Relaxed structures: RuP2

The amount of Co in RuP2 was varied, by putting it in place of one Ru atom in cells of 24 and 12 atoms. In each cell the atoms and the lattice relaxed.

Co substituting for Ru in RuP2 (Pnnm), 12.5% Co, spin-polarized, relaxed in PBE (VASP):
{"group": "C2/m", "cell": {"a": 10.227, "b": 11.567, "c": 7.795, "beta": 130.95}, "sites": [["Co", "2a", 0, 0, 0], ["P", "4i", 0.1021, 0, 0.3663], ["P", "4i", 0.1072, 0.5, 0.3749], ["P", "8j", 0.1048, 0.2506, 0.3717], ["P", "8j", 0.2278, 0.1204, 0.1257], ["P", "8j", 0.233, 0.3762, 0.1261], ["Ru", "2b", 0, 0.5, 0], ["Ru", "4g", 0, 0.2524, 0], ["Ru", "4h", 0, 0.1244, 0.5], ["Ru", "4h", 0, 0.3764, 0.5]]}

Co substituting for Ru in RuP2 (Pnnm), 25% Co, spin-polarized, relaxed in PBE (VASP):
{"group": "C2/m", "cell": {"a": 10.188, "b": 5.769, "c": 5.854, "beta": 90.07}, "sites": [["Co", "2a", 0, 0, 0], ["P", "4i", 0.0805, 0.5, 0.3711], ["P", "4i", 0.0809, 0, 0.3681], ["P", "8j", 0.1659, 0.2429, 0.8752], ["Ru", "2b", 0, 0.5, 0], ["Ru", "4f", 0.25, 0.25, 0.5]]}
